Trigonal InGa2Sb3 from first principles

InGa2Sb3 was built from InGa2As3 (R3; itself made from GaAs by substitution) by replacing As by Sb.

Method
Structure relaxed by PBEsol in the program VASP. Relaxed separately: the machine-learned potential MACE-MPA-0.

Computing times, on virtual CPUs of a shared server
Method | k-points | One run
PBEsol (VASP) | 5×5×5 | 5.4 min on 2 CPUs
revTPSS (VASP) | 5×5×5 | 7.8 min on 4 CPUs
MACE-MPA-0 | n/a | under 1 s on 1 CPU
One run is the wall time to compute the 12-atom cell from scratch, at fixed geometry with those k-points, plus any analysis of its bands, orbitals and charges, which differs between methods.

Structure
{"space_group": "R3 (No. 146, hexagonal axes)", "abc_angstrom": [7.626, 7.626, 21.795], "angles": [90, 90, 120], "sites": [["Ga", "9b", 0.0004, 0.3381, 0.3331], ["Ga", "3a", 0, 0, 0.8337], ["Sb", "9b", 0.3458, 0.0168, 0.1218], ["Sb", "3a", 0, 0, 0.9572], ["Sb", "3a", 0, 0, 0.2987], ["Sb", "3a", 0, 0, 0.6264], ["In", "3a", 0, 0, 0.17], ["In", "3a", 0, 0, 0.4975]]}

In has 4 Sb at 2.78 to 2.81 Å; Ga has 4 Sb at 2.62 to 2.69 Å.

Properties
Property | Method and value
Formation energy (eV/atom) | PBEsol gives −0.081, MACE-MPA-0 gives −0.143
Volume per atom (Å³) | PBEsol gives 30.49, MACE-MPA-0 gives 31.77
Bulk modulus (GPa) | MACE-MPA-0 gives 46

It has no band gap in PBEsol.

Stability
At 0 K, MACE-MPA-0 finds no imaginary vibration at the zone centre.